Relaxed structures: YSc4InN6

A uniaxial stress strained YSc4InN6 along [010]. Positive strain is tensile. Indices refer to the conventional cell of the ordered crystal (Cm). The atoms and the rest of the lattice relaxed, so that the only stress is the imposed one.

YSc4InN6 (Cm), relaxed in r2SCAN (VASP):
{"group": "Cm", "cell": {"a": 10.284, "b": 4.613, "c": 6.527, "beta": 108.49}, "sites": [["In", "2a", 0.5, 0.5, 0.0024], ["N", "2a", 0.17, 0, 0.3413], ["N", "2a", 0.1748, 0, 0.8283], ["N", "2a", 0.3317, 0.5, 0.181], ["N", "2a", 0.3354, 0.5, 0.6538], ["N", "2a", 0.4955, 0, 0.0064], ["N", "2a", 0.4962, 0, 0.4902], ["Sc", "2a", 0.167, 0.5, 0.3354], ["Sc", "2a", 0.3309, 0, 0.6608], ["Sc", "2a", 0.3353, 0, 0.1715], ["Sc", "2a", 0.4973, 0.5, 0.4943], ["Y", "2a", 0.166, 0.5, 0.8346]]}

YSc4InN6 (Cm), relaxed in PBEsol (VASP):
{"group": "Cm", "cell": {"a": 10.213, "b": 4.577, "c": 6.484, "beta": 108.53}, "sites": [["In", "2a", 0.0002, 0, 0.9977], ["N", "2a", 0.0037, 0.5, 0.5099], ["N", "2a", 0.0044, 0.5, 0.9933], ["N", "2a", 0.165, 0, 0.3473], ["N", "2a", 0.1691, 0, 0.8185], ["N", "2a", 0.3238, 0.5, 0.172], ["N", "2a", 0.3296, 0.5, 0.6576], ["Sc", "2a", 0.0026, 0, 0.5059], ["Sc", "2a", 0.1651, 0.5, 0.8287], ["Sc", "2a", 0.1691, 0.5, 0.3395], ["Sc", "2a", 0.3331, 0, 0.6642], ["Y", "2a", 0.3343, 0, 0.1653]]}

YSc4InN6 (Cm), -1.5% uniaxial strain along [010], relaxed in r2SCAN (VASP):
{"group": "Cm", "cell": {"a": 10.323, "b": 4.544, "c": 6.552, "beta": 108.51}, "sites": [["In", "2a", 0.0005, 0, 0.9974], ["N", "2a", 0.0036, 0.5, 0.5099], ["N", "2a", 0.0043, 0.5, 0.9934], ["N", "2a", 0.1645, 0, 0.3463], ["N", "2a", 0.1686, 0, 0.8191], ["N", "2a", 0.3241, 0.5, 0.1719], ["N", "2a", 0.3299, 0.5, 0.6586], ["Sc", "2a", 0.003, 0, 0.506], ["Sc", "2a", 0.1647, 0.5, 0.8283], ["Sc", "2a", 0.1693, 0.5, 0.3393], ["Sc", "2a", 0.333, 0, 0.6643], ["Y", "2a", 0.3345, 0, 0.1653]]}

YSc4InN6 (Cm), -1.5% uniaxial strain along [010], relaxed in PBEsol (VASP):
{"group": "Cm", "cell": {"a": 10.251, "b": 4.508, "c": 6.508, "beta": 108.54}, "sites": [["In", "2a", 0.0007, 0, 0.9976], ["N", "2a", 0.0035, 0.5, 0.5101], ["N", "2a", 0.0042, 0.5, 0.9931], ["N", "2a", 0.1648, 0, 0.3476], ["N", "2a", 0.1694, 0, 0.8185], ["N", "2a", 0.3225, 0.5, 0.1721], ["N", "2a", 0.3295, 0.5, 0.6574], ["Sc", "2a", 0.003, 0, 0.5063], ["Sc", "2a", 0.1651, 0.5, 0.8285], ["Sc", "2a", 0.1693, 0.5, 0.3397], ["Sc", "2a", 0.3331, 0, 0.6639], ["Y", "2a", 0.3349, 0, 0.1652]]}

YSc4InN6 (Cm), -3% uniaxial strain along [010], relaxed in r2SCAN (VASP):
{"group": "Cm", "cell": {"a": 10.367, "b": 4.475, "c": 6.579, "beta": 108.53}, "sites": [["In", "2a", 0.0012, 0, 0.9971], ["N", "2a", 0.0033, 0.5, 0.5101], ["N", "2a", 0.0041, 0.5, 0.9932], ["N", "2a", 0.1642, 0, 0.3466], ["N", "2a", 0.1689, 0, 0.8191], ["N", "2a", 0.3224, 0.5, 0.1718], ["N", "2a", 0.3299, 0.5, 0.6585], ["Sc", "2a", 0.0035, 0, 0.5066], ["Sc", "2a", 0.1648, 0.5, 0.8283], ["Sc", "2a", 0.1695, 0.5, 0.3394], ["Sc", "2a", 0.333, 0, 0.6639], ["Y", "2a", 0.3353, 0, 0.1654]]}

YSc4InN6 (Cm), -3% uniaxial strain along [010], relaxed in PBEsol (VASP):
{"group": "Cm", "cell": {"a": 10.294, "b": 4.44, "c": 6.534, "beta": 108.56}, "sites": [["In", "2a", 0.0015, 0, 0.9973], ["N", "2a", 0.0031, 0.5, 0.5101], ["N", "2a", 0.0038, 0.5, 0.9928], ["N", "2a", 0.1645, 0, 0.3479], ["N", "2a", 0.1697, 0, 0.8184], ["N", "2a", 0.3202, 0.5, 0.1712], ["N", "2a", 0.3295, 0.5, 0.6572], ["Sc", "2a", 0.0037, 0, 0.5073], ["Sc", "2a", 0.1654, 0.5, 0.8289], ["Sc", "2a", 0.1696, 0.5, 0.34], ["Sc", "2a", 0.3332, 0, 0.6636], ["Y", "2a", 0.3358, 0, 0.1655]]}

YSc4InN6 (Cm), -4.5% uniaxial strain along [010], relaxed in r2SCAN (VASP):
{"group": "Cm", "cell": {"a": 10.419, "b": 4.405, "c": 6.609, "beta": 108.58}, "sites": [["In", "2a", 0.0023, 0, 0.9966], ["N", "2a", 0.0027, 0.5, 0.5102], ["N", "2a", 0.0035, 0.5, 0.9927], ["N", "2a", 0.1636, 0, 0.347], ["N", "2a", 0.1691, 0, 0.8189], ["N", "2a", 0.3193, 0.5, 0.1705], ["N", "2a", 0.3299, 0.5, 0.6584], ["Sc", "2a", 0.0044, 0, 0.5078], ["Sc", "2a", 0.1654, 0.5, 0.8291], ["Sc", "2a", 0.1699, 0.5, 0.3396], ["Sc", "2a", 0.3331, 0, 0.6636], ["Y", "2a", 0.3367, 0, 0.1657]]}

YSc4InN6 (Cm), -4.5% uniaxial strain along [010], relaxed in PBEsol (VASP):
{"group": "Cm", "cell": {"a": 10.344, "b": 4.371, "c": 6.564, "beta": 108.57}, "sites": [["In", "2a", 0.0027, 0, 0.9967], ["N", "2a", 0.0024, 0.5, 0.5099], ["N", "2a", 0.0032, 0.5, 0.9922], ["N", "2a", 0.164, 0, 0.3485], ["N", "2a", 0.1698, 0, 0.8181], ["N", "2a", 0.3166, 0.5, 0.1685], ["N", "2a", 0.3296, 0.5, 0.6568], ["Sc", "2a", 0.0049, 0, 0.5092], ["Sc", "2a", 0.1661, 0.5, 0.83], ["Sc", "2a", 0.1699, 0.5, 0.3404], ["Sc", "2a", 0.3334, 0, 0.6634], ["Y", "2a", 0.3373, 0, 0.1663]]}

YSc4InN6 (Cm), -4.5% uniaxial strain along [010], other dimensions held, relaxed in r2SCAN (VASP):
{"group": "Cm", "cell": {"a": 10.284, "b": 4.405, "c": 6.527, "beta": 108.49}, "sites": [["In", "2a", 0.4984, 0.5, 0.0027], ["N", "2a", 0.17, 0, 0.3414], ["N", "2a", 0.1783, 0, 0.8281], ["N", "2a", 0.3308, 0.5, 0.1809], ["N", "2a", 0.3361, 0.5, 0.6535], ["N", "2a", 0.4957, 0, 0.0067], ["N", "2a", 0.4969, 0, 0.4899], ["Sc", "2a", 0.1669, 0.5, 0.3362], ["Sc", "2a", 0.331, 0, 0.6609], ["Sc", "2a", 0.3346, 0, 0.1714], ["Sc", "2a", 0.4969, 0.5, 0.4935], ["Y", "2a", 0.1642, 0.5, 0.8347]]}

YSc4InN6 (Cm), -4.5% uniaxial strain along [010], other dimensions held, relaxed in PBEsol (VASP):
{"group": "Cm", "cell": {"a": 10.213, "b": 4.371, "c": 6.484, "beta": 108.53}, "sites": [["In", "2a", 0.002, 0, 0.9974], ["N", "2a", 0.0029, 0.5, 0.5101], ["N", "2a", 0.004, 0.5, 0.9928], ["N", "2a", 0.1642, 0, 0.3479], ["N", "2a", 0.1699, 0, 0.8185], ["N", "2a", 0.3193, 0.5, 0.1708], ["N", "2a", 0.3296, 0.5, 0.6572], ["Sc", "2a", 0.0034, 0, 0.5073], ["Sc", "2a", 0.166, 0.5, 0.8292], ["Sc", "2a", 0.169, 0.5, 0.3397], ["Sc", "2a", 0.3333, 0, 0.6635], ["Y", "2a", 0.3364, 0, 0.1656]]}
